Relaxed structures: ZnTeO4

Hydrostatic pressure was applied to ZnTeO4. The atoms and the lattice relaxed at each pressure.

ZnTeO4 (P2/c), relaxed in HSE06:
{"group": "P2/c", "cell": {"a": 4.721, "b": 5.676, "c": 5.037, "beta": 94.67}, "sites": [["O", "4g", 0.2416, 0.1275, 0.0936], ["O", "4g", 0.2855, 0.3967, 0.5603], ["Te", "2f", 0.5, 0.3391, 0.25], ["Zn", "2e", 0, 0.152, 0.75]]}

ZnTeO4 (P2/c), relaxed in r2SCAN+D3(BJ)-ATM:
{"group": "P2/c", "cell": {"a": 4.687, "b": 5.643, "c": 5.033, "beta": 93.95}, "sites": [["O", "4g", 0.2406, 0.1228, 0.092], ["O", "4g", 0.281, 0.3963, 0.5631], ["Te", "2f", 0.5, 0.3356, 0.25], ["Zn", "2e", 0, 0.1547, 0.75]]}

ZnTeO4 (P2/c), at 4 GPa, relaxed in HSE06:
{"group": "P2/c", "cell": {"a": 4.67, "b": 5.613, "c": 5.003, "beta": 93.9}, "sites": [["O", "4g", 0.2419, 0.1243, 0.0931], ["O", "4g", 0.2829, 0.3972, 0.5628], ["Te", "2f", 0.5, 0.3367, 0.25], ["Zn", "2e", 0, 0.1551, 0.75]]}

ZnTeO4 (P2/c), at 4 GPa, relaxed in PBEsol:
{"group": "P2/c", "cell": {"a": 4.653, "b": 5.605, "c": 5.019, "beta": 93.56}, "sites": [["O", "4g", 0.24, 0.1176, 0.0898], ["O", "4g", 0.2766, 0.3971, 0.5646], ["Te", "2f", 0.5, 0.3327, 0.25], ["Zn", "2e", 0, 0.1585, 0.75]]}

ZnTeO4 (P2/c), at 4 GPa, relaxed in r2SCAN:
{"group": "P2/c", "cell": {"a": 4.654, "b": 5.603, "c": 5.009, "beta": 93.52}, "sites": [["O", "4g", 0.2409, 0.1208, 0.0915], ["O", "4g", 0.2794, 0.3968, 0.5645], ["Te", "2f", 0.5, 0.3341, 0.25], ["Zn", "2e", 0, 0.1566, 0.75]]}

ZnTeO4 (P2/c), at 4 GPa, relaxed in r2SCAN+D3(BJ)-ATM:
{"group": "P2/c", "cell": {"a": 4.643, "b": 5.588, "c": 5.0, "beta": 93.39}, "sites": [["O", "4g", 0.241, 0.1201, 0.0913], ["O", "4g", 0.2788, 0.3969, 0.5649], ["Te", "2f", 0.5, 0.3337, 0.25], ["Zn", "2e", 0, 0.157, 0.75]]}

ZnTeO4 (P2/c), at 8 GPa, relaxed in HSE06:
{"group": "P2/c", "cell": {"a": 4.628, "b": 5.561, "c": 4.972, "beta": 93.38}, "sites": [["O", "4g", 0.2422, 0.1216, 0.0923], ["O", "4g", 0.2807, 0.3978, 0.5644], ["Te", "2f", 0.5, 0.3348, 0.25], ["Zn", "2e", 0, 0.1573, 0.75]]}

ZnTeO4 (P2/c), at 8 GPa, relaxed in PBEsol:
{"group": "P2/c", "cell": {"a": 4.614, "b": 5.553, "c": 4.987, "beta": 93.11}, "sites": [["O", "4g", 0.2404, 0.1149, 0.0889], ["O", "4g", 0.2746, 0.398, 0.5658], ["Te", "2f", 0.5, 0.3307, 0.25], ["Zn", "2e", 0, 0.1607, 0.75]]}

ZnTeO4 (P2/c), at 8 GPa, relaxed in r2SCAN:
{"group": "P2/c", "cell": {"a": 4.615, "b": 5.554, "c": 4.979, "beta": 93.09}, "sites": [["O", "4g", 0.2413, 0.1184, 0.0907], ["O", "4g", 0.2774, 0.3975, 0.5657], ["Te", "2f", 0.5, 0.3324, 0.25], ["Zn", "2e", 0, 0.1585, 0.75]]}

ZnTeO4 (P2/c), at 8 GPa, relaxed in r2SCAN+D3(BJ)-ATM:
{"group": "P2/c", "cell": {"a": 4.605, "b": 5.541, "c": 4.97, "beta": 92.99}, "sites": [["O", "4g", 0.2413, 0.1178, 0.0904], ["O", "4g", 0.2768, 0.3976, 0.566], ["Te", "2f", 0.5, 0.3321, 0.25], ["Zn", "2e", 0, 0.1588, 0.75]]}

ZnTeO4 (P2/c), at 12 GPa, relaxed in HSE06:
{"group": "P2/c", "cell": {"a": 4.593, "b": 5.516, "c": 4.944, "beta": 93.0}, "sites": [["O", "4g", 0.2426, 0.1192, 0.0914], ["O", "4g", 0.2788, 0.3985, 0.5654], ["Te", "2f", 0.5, 0.3331, 0.25], ["Zn", "2e", 0, 0.159, 0.75]]}

ZnTeO4 (P2/c), at 12 GPa, relaxed in PBEsol:
{"group": "P2/c", "cell": {"a": 4.582, "b": 5.507, "c": 4.957, "beta": 92.8}, "sites": [["O", "4g", 0.2408, 0.1125, 0.0878], ["O", "4g", 0.2728, 0.3989, 0.5665], ["Te", "2f", 0.5, 0.3291, 0.25], ["Zn", "2e", 0, 0.1626, 0.75]]}

ZnTeO4 (P2/c), at 12 GPa, relaxed in r2SCAN:
{"group": "P2/c", "cell": {"a": 4.582, "b": 5.511, "c": 4.951, "beta": 92.77}, "sites": [["O", "4g", 0.2416, 0.1162, 0.0898], ["O", "4g", 0.2757, 0.3982, 0.5666], ["Te", "2f", 0.5, 0.331, 0.25], ["Zn", "2e", 0, 0.1601, 0.75]]}

ZnTeO4 (P2/c), at 12 GPa, relaxed in r2SCAN+D3(BJ)-ATM:
{"group": "P2/c", "cell": {"a": 4.573, "b": 5.499, "c": 4.943, "beta": 92.69}, "sites": [["O", "4g", 0.2417, 0.1156, 0.0895], ["O", "4g", 0.2752, 0.3984, 0.5668], ["Te", "2f", 0.5, 0.3307, 0.25], ["Zn", "2e", 0, 0.1603, 0.75]]}
